Relaxed structures: TiSiC2

In TiSiC2, one Si atom in 9 was replaced by B, Al or Ga. All runs used one cell of 36 atoms, in which the atoms and the lattice relaxed.

B substituting for Si in TiSiC2 (P3m1), 1 in 9, spin-polarized, relaxed in r2SCAN (VASP):
{"group": "R3m", "cell": {"a": 9.637, "c": 15.397}, "sites": [["B", "3a", 0, 0, 0.4467], ["C", "3a", 0, 0, 0.2306], ["C", "3a", 0, 0, 0.5536], ["C", "3a", 0, 0, 0.8975], ["C", "9b", 0.1057, 0.2113, 0.4157], ["C", "9b", 0.111, 0.222, 0.0762], ["C", "9b", 0.111, 0.2221, 0.7427], ["C", "18c", 0.0015, 0.3314, 0.2323], ["Si", "3a", 0, 0, 0.1099], ["Si", "3a", 0, 0, 0.7761], ["Si", "18c", 0.0027, 0.3348, 0.1105], ["Ti", "9b", 0.1094, 0.2189, 0.2803], ["Ti", "9b", 0.1097, 0.2194, 0.6043], ["Ti", "9b", 0.1107, 0.5553, 0.6069]]}

B substituting for Si in TiSiC2 (P3m1), 1 in 9, spin-polarized, relaxed in PBEsol (GPAW):
{"group": "R3m", "cell": {"a": 9.639, "c": 15.216}, "sites": [["B", "3a", 0, 0, 0.4461], ["C", "3a", 0, 0, 0.2311], ["C", "3a", 0, 0, 0.5545], ["C", "3a", 0, 0, 0.8985], ["C", "9b", 0.1044, 0.2087, 0.4172], ["C", "9b", 0.111, 0.2221, 0.0759], ["C", "9b", 0.111, 0.5555, 0.4097], ["C", "18c", 0.0021, 0.3311, 0.2335], ["Si", "3a", 0, 0, 0.1086], ["Si", "3a", 0, 0, 0.7753], ["Si", "18c", 0.003, 0.3348, 0.1097], ["Ti", "9b", 0.1091, 0.2182, 0.2805], ["Ti", "9b", 0.1096, 0.2192, 0.6032], ["Ti", "9b", 0.1104, 0.5552, 0.6055]]}

Al substituting for Si in TiSiC2 (P3m1), 1 in 9, relaxed in r2SCAN (VASP):
{"group": "R3m", "cell": {"a": 9.741, "c": 15.435}, "sites": [["Al", "3a", 0, 0, 0.1067], ["C", "3a", 0, 0, 0.2374], ["C", "3a", 0, 0, 0.5652], ["C", "3a", 0, 0, 0.9002], ["C", "9b", 0.0982, 0.5491, 0.7422], ["C", "9b", 0.1106, 0.5553, 0.078], ["C", "9b", 0.1109, 0.5555, 0.4113], ["C", "18c", 0.0003, 0.3341, 0.2318], ["Si", "3a", 0, 0, 0.443], ["Si", "3a", 0, 0, 0.7785], ["Si", "18c", 0.0001, 0.3312, 0.4436], ["Ti", "9b", 0.1097, 0.5548, 0.6087], ["Ti", "9b", 0.1111, 0.2222, 0.608], ["Ti", "9b", 0.1111, 0.5556, 0.9407]]}

Al substituting for Si in TiSiC2 (P3m1), 1 in 9, relaxed in PBEsol (GPAW):
{"group": "R3m", "cell": {"a": 9.783, "c": 15.11}, "sites": [["Al", "3a", 0, 0, 0.1033], ["C", "3a", 0, 0, 0.238], ["C", "3a", 0, 0, 0.5666], ["C", "3a", 0, 0, 0.904], ["C", "9b", 0.0976, 0.5488, 0.7437], ["C", "9b", 0.1108, 0.5554, 0.0778], ["C", "9b", 0.111, 0.222, 0.7461], ["C", "18c", 0.0004, 0.3349, 0.2339], ["Si", "3a", 0, 0, 0.4413], ["Si", "3a", 0, 0, 0.7786], ["Si", "18c", 0.001, 0.3315, 0.4427], ["Ti", "9b", 0.1092, 0.5546, 0.6074], ["Ti", "9b", 0.1108, 0.5554, 0.9377], ["Ti", "9b", 0.1108, 0.2217, 0.6068]]}

Ga substituting for Si in TiSiC2 (P3m1), 1 in 9, relaxed in r2SCAN (VASP):
{"group": "R3m", "cell": {"a": 9.753, "c": 15.439}, "sites": [["C", "3a", 0, 0, 0.2382], ["C", "3a", 0, 0, 0.5655], ["C", "3a", 0, 0, 0.9], ["C", "9b", 0.0948, 0.5474, 0.7418], ["C", "9b", 0.1106, 0.5553, 0.0782], ["C", "9b", 0.1107, 0.5554, 0.4114], ["C", "18c", 0.0002, 0.3328, 0.5654], ["Ga", "3a", 0, 0, 0.104], ["Si", "3a", 0, 0, 0.4434], ["Si", "3a", 0, 0, 0.7782], ["Si", "18c", 0.0008, 0.3314, 0.4439], ["Ti", "9b", 0.1098, 0.5549, 0.6081], ["Ti", "9b", 0.1107, 0.5554, 0.941], ["Ti", "9b", 0.111, 0.5555, 0.2744]]}

Ga substituting for Si in TiSiC2 (P3m1), 1 in 9, relaxed in PBEsol (GPAW) (doubtful: it relaxed to a cell whose proportions differ from the given one's by over 8%):
{"group": "R3m", "cell": {"a": 9.935, "c": 14.495}, "sites": [["C", "3a", 0, 0, 0.2473], ["C", "3a", 0, 0, 0.5685], ["C", "3a", 0, 0, 0.9066], ["C", "9b", 0.0944, 0.5472, 0.7497], ["C", "9b", 0.1107, 0.5553, 0.0795], ["C", "9b", 0.1109, 0.2218, 0.7478], ["C", "18c", 0.0031, 0.3353, 0.5717], ["Ga", "3a", 0, 0, 0.1005], ["Si", "3a", 0, 0, 0.4373], ["Si", "3a", 0, 0, 0.7769], ["Si", "18c", 0.0004, 0.3373, 0.108], ["Ti", "9b", 0.1084, 0.5542, 0.9285], ["Ti", "9b", 0.1106, 0.2211, 0.601], ["Ti", "9b", 0.111, 0.2221, 0.9386]]}
